Relaxed structures: C6H10N2O4

Hydrostatic pressure was applied to C6H10N2O4. The atoms and the lattice relaxed at each pressure.

C6H10N2O4 (Ibam), relaxed in HSE06+D3 (VASP):
{"group": "Ibam", "cell": {"a": 8.295, "b": 12.222, "c": 6.921}, "sites": [["C", "8j", 0.0745, 0.1062, 0], ["C", "8j", 0.0929, 0.0996, 0.5], ["C", "8j", 0.1731, 0.0008, 0], ["H", "8j", 0.1635, 0.1741, 0.5], ["H", "16k", 0.0688, 0.2969, 0.1621], ["H", "16k", 0.0734, 0.3953, 0.3343], ["N", "8g", 0, 0.3466, 0.25], ["O", "8j", 0.1532, 0.1948, 0], ["O", "8j", 0.1759, 0.4901, 0.5]]}

C6H10N2O4 (Ibam), relaxed in rVV10 (our DFT code):
{"group": "Ibam", "cell": {"a": 8.339, "b": 12.298, "c": 6.852}, "sites": [["C", "8j", 0.0782, 0.1053, 0], ["C", "8j", 0.09, 0.1007, 0.5], ["C", "8j", 0.1737, 0.0013, 0.5], ["H", "8j", 0.1588, 0.1761, 0.5], ["H", "16k", 0.0697, 0.2967, 0.1607], ["H", "16k", 0.0735, 0.3957, 0.3361], ["N", "8g", 0, 0.3465, 0.25], ["O", "8j", 0.1595, 0.1938, 0], ["O", "8j", 0.1737, 0.495, 0.5]]}

C6H10N2O4 (Ibam), relaxed in r2SCAN+D3(BJ) (our DFT code):
{"group": "Ibam", "cell": {"a": 8.26, "b": 12.226, "c": 6.768}, "sites": [["C", "8j", 0.0791, 0.105, 0], ["C", "8j", 0.0897, 0.1012, 0.5], ["C", "8j", 0.1743, 0.0021, 0.5], ["H", "8j", 0.158, 0.1768, 0.5], ["H", "16k", 0.0701, 0.2959, 0.161], ["H", "16k", 0.0732, 0.3947, 0.3364], ["N", "8g", 0, 0.3455, 0.25], ["O", "8j", 0.1614, 0.1923, 0], ["O", "8j", 0.1735, 0.4956, 0.5]]}

C6H10N2O4 (Ibam), at 2 GPa, relaxed in HSE06+D3 (VASP):
{"group": "Ibam", "cell": {"a": 8.193, "b": 12.103, "c": 6.642}, "sites": [["C", "8j", 0.0788, 0.1057, 0], ["C", "8j", 0.0906, 0.102, 0.5], ["C", "8j", 0.1744, 0.0019, 0.5], ["H", "8j", 0.1599, 0.178, 0.5], ["H", "16k", 0.0717, 0.2959, 0.1608], ["H", "16k", 0.0728, 0.3956, 0.3386], ["N", "8g", 0, 0.3459, 0.25], ["O", "8j", 0.1622, 0.1935, 0], ["O", "8j", 0.1726, 0.4947, 0.5]]}

C6H10N2O4 (Ibam), at 2 GPa, relaxed in rVV10 (our DFT code):
{"group": "Ibam", "cell": {"a": 8.244, "b": 12.179, "c": 6.587}, "sites": [["C", "8j", 0.0822, 0.1048, 0], ["C", "8j", 0.0878, 0.103, 0.5], ["C", "8j", 0.1749, 0.0038, 0.5], ["H", "8j", 0.1552, 0.1799, 0.5], ["H", "16k", 0.0724, 0.2956, 0.1594], ["H", "16k", 0.0731, 0.3958, 0.3401], ["N", "8g", 0, 0.3457, 0.25], ["O", "8j", 0.1678, 0.1926, 0], ["O", "8j", 0.1708, 0.4992, 0.5]]}

C6H10N2O4 (Ibam), at 2 GPa, relaxed in r2SCAN+D3(BJ) (our DFT code):
{"group": "Ibam", "cell": {"a": 8.168, "b": 12.11, "c": 6.511}, "sites": [["C", "8j", 0.0827, 0.1045, 0], ["C", "8j", 0.0878, 0.1033, 0.5], ["C", "8j", 0.1754, 0.0043, 0.5], ["H", "8j", 0.1549, 0.1802, 0.5], ["H", "16k", 0.0727, 0.2949, 0.1596], ["H", "16k", 0.0728, 0.3949, 0.3403], ["N", "8g", 0, 0.3448, 0.25], ["O", "8j", 0.1691, 0.1913, 0], ["O", "8j", 0.1707, 0.4994, 0.5]]}

C6H10N2O4 (Ibam), at 4 GPa, relaxed in HSE06+D3 (VASP):
{"group": "Ibam", "cell": {"a": 8.122, "b": 12.01, "c": 6.435}, "sites": [["C", "8j", 0.0817, 0.1054, 0], ["C", "8j", 0.0891, 0.1037, 0.5], ["C", "8j", 0.1753, 0.0037, 0.5], ["H", "8j", 0.1575, 0.1807, 0.5], ["H", "16k", 0.0726, 0.3957, 0.3417], ["H", "16k", 0.0736, 0.295, 0.1598], ["N", "8g", 0, 0.3452, 0.25], ["O", "8j", 0.1682, 0.1927, 0], ["O", "8j", 0.1705, 0.4976, 0.5]]}

C6H10N2O4 (Ibam), at 4 GPa, relaxed in rVV10 (our DFT code):
{"group": "Ibam", "cell": {"a": 8.177, "b": 12.087, "c": 6.398}, "sites": [["C", "8j", 0.0848, 0.1045, 0], ["C", "8j", 0.0864, 0.1045, 0.5], ["C", "8j", 0.1756, 0.0054, 0.5], ["H", "8j", 0.153, 0.1823, 0.5], ["H", "16k", 0.0729, 0.3958, 0.3428], ["H", "16k", 0.0743, 0.2946, 0.1584], ["N", "8g", 0, 0.3449, 0.25], ["O", "8j", 0.169, 0.4981, 0], ["O", "8j", 0.1732, 0.1919, 0]]}

C6H10N2O4 (Ibam), at 4 GPa, relaxed in r2SCAN+D3(BJ) (our DFT code):
{"group": "Ibam", "cell": {"a": 8.103, "b": 12.013, "c": 6.33}, "sites": [["C", "8j", 0.0851, 0.1043, 0], ["C", "8j", 0.0866, 0.1048, 0.5], ["C", "8j", 0.1762, 0.0058, 0.5], ["H", "8j", 0.1529, 0.1827, 0.5], ["H", "16k", 0.0727, 0.3949, 0.3429], ["H", "16k", 0.0744, 0.294, 0.1585], ["N", "8g", 0, 0.3442, 0.25], ["O", "8j", 0.1688, 0.4982, 0], ["O", "8j", 0.1741, 0.1908, 0]]}

C6H10N2O4 (Ibam), at 6 GPa, relaxed in HSE06+D3 (VASP):
{"group": "Ibam", "cell": {"a": 8.063, "b": 11.93, "c": 6.277}, "sites": [["C", "8j", 0.0838, 0.1051, 0], ["C", "8j", 0.0881, 0.105, 0.5], ["C", "8j", 0.1759, 0.005, 0.5], ["H", "8j", 0.1558, 0.1829, 0.5], ["H", "16k", 0.0724, 0.3957, 0.344], ["H", "16k", 0.0751, 0.2942, 0.1588], ["N", "8g", 0, 0.3446, 0.25], ["O", "8j", 0.1688, 0.4998, 0.5], ["O", "8j", 0.1727, 0.1922, 0]]}

C6H10N2O4 (Ibam), at 6 GPa, relaxed in rVV10 (our DFT code):
{"group": "Ibam", "cell": {"a": 8.123, "b": 12.004, "c": 6.254}, "sites": [["C", "8j", 0.0854, 0.1057, 0.5], ["C", "8j", 0.0867, 0.1044, 0], ["C", "8j", 0.1762, 0.0065, 0.5], ["H", "8j", 0.1515, 0.1843, 0.5], ["H", "16k", 0.0728, 0.3958, 0.3449], ["H", "16k", 0.0757, 0.2938, 0.1576], ["N", "8g", 0, 0.3443, 0.25], ["O", "8j", 0.1675, 0.4963, 0], ["O", "8j", 0.1773, 0.1915, 0]]}

C6H10N2O4 (Ibam), at 6 GPa, relaxed in r2SCAN+D3(BJ) (our DFT code):
{"group": "Ibam", "cell": {"a": 8.052, "b": 11.931, "c": 6.188}, "sites": [["C", "8j", 0.0858, 0.1059, 0.5], ["C", "8j", 0.0868, 0.1042, 0], ["C", "8j", 0.1767, 0.0068, 0.5], ["H", "8j", 0.1517, 0.1846, 0.5], ["H", "16k", 0.0726, 0.395, 0.3449], ["H", "16k", 0.0757, 0.2933, 0.1576], ["N", "8g", 0, 0.3437, 0.25], ["O", "8j", 0.1674, 0.4966, 0], ["O", "8j", 0.1779, 0.1905, 0]]}

C6H10N2O4 (Ibam), at 8 GPa, relaxed in HSE06+D3 (VASP):
{"group": "Ibam", "cell": {"a": 8.016, "b": 11.859, "c": 6.148}, "sites": [["C", "8j", 0.0854, 0.105, 0], ["C", "8j", 0.0873, 0.1061, 0.5], ["C", "8j", 0.1765, 0.006, 0.5], ["H", "8j", 0.1546, 0.1846, 0.5], ["H", "16k", 0.0724, 0.3957, 0.3458], ["H", "16k", 0.0763, 0.2935, 0.158], ["N", "8g", 0, 0.3441, 0.25], ["O", "8j", 0.1674, 0.4986, 0], ["O", "8j", 0.1763, 0.1918, 0]]}

C6H10N2O4 (Ibam), at 8 GPa, relaxed in rVV10 (our DFT code):
{"group": "Ibam", "cell": {"a": 8.079, "b": 11.932, "c": 6.135}, "sites": [["C", "8j", 0.0847, 0.1067, 0.5], ["C", "8j", 0.0882, 0.1043, 0], ["C", "8j", 0.1766, 0.0074, 0.5], ["H", "8j", 0.1504, 0.1859, 0.5], ["H", "16k", 0.0727, 0.3958, 0.3465], ["H", "16k", 0.0769, 0.2932, 0.1568], ["N", "8g", 0, 0.3438, 0.25], ["O", "8j", 0.1664, 0.4949, 0], ["O", "8j", 0.1805, 0.1913, 0]]}

C6H10N2O4 (Ibam), at 8 GPa, relaxed in r2SCAN+D3(BJ) (our DFT code):
{"group": "Ibam", "cell": {"a": 8.01, "b": 11.857, "c": 6.073}, "sites": [["C", "8j", 0.0852, 0.1069, 0.5], ["C", "8j", 0.0882, 0.1042, 0], ["C", "8j", 0.1772, 0.0076, 0.5], ["H", "8j", 0.1507, 0.1862, 0.5], ["H", "16k", 0.0726, 0.3951, 0.3465], ["H", "16k", 0.0768, 0.2927, 0.1569], ["N", "8g", 0, 0.3432, 0.25], ["O", "8j", 0.1663, 0.4953, 0], ["O", "8j", 0.1808, 0.1904, 0]]}
